Relaxed structures: Sb2SeTe2

One point defect at a time was put into Sb2SeTe2: Sb vacancy; Se vacancy. The perfect cell has 35 atoms. Its lattice was held, and the atoms relaxed.

A neutral Sb vacancy in Sb2SeTe2 (R-3m), 35-atom cell, relaxed in PBE+D3(BJ) (VASP):
{"group": "R3", "cell": {"a": 11.081, "c": 29.304}, "sites": [["Sb", "3a", 0, 0, 0.249], ["Sb", "9b", 0.0454, 0.2383, 0.9154], ["Sb", "9b", 0.049, 0.2442, 0.7051], ["Sb", "9b", 0.1365, 0.7049, 0.2503], ["Sb", "9b", 0.1436, 0.7218, 0.038], ["Se", "3a", 0, 0, 0.6418], ["Se", "9b", 0.0458, 0.2372, 0.3094], ["Se", "9b", 0.1415, 0.7165, 0.6421], ["Te", "3a", 0, 0, 0.4292], ["Te", "3a", 0, 0, 0.8557], ["Te", "9b", 0.0456, 0.2321, 0.0947], ["Te", "9b", 0.0464, 0.2375, 0.5215], ["Te", "9b", 0.1399, 0.7109, 0.4302], ["Te", "9b", 0.1433, 0.7147, 0.8558]]}

A neutral Se vacancy in Sb2SeTe2 (R-3m), 35-atom cell, relaxed in PBE+D3(BJ) (VASP):
{"group": "R-3", "cell": {"a": 11.081, "c": 29.304}, "sites": [["Sb", "6c", 0, 0, 0.3926], ["Sb", "18f", 0.0455, 0.2283, 0.0582], ["Sb", "18f", 0.0491, 0.2385, 0.2732], ["Se", "18f", 0.048, 0.239, 0.6668], ["Te", "6c", 0, 0, 0.2133], ["Te", "18f", 0.041, 0.2371, 0.4518], ["Te", "18f", 0.0477, 0.2378, 0.8804]]}
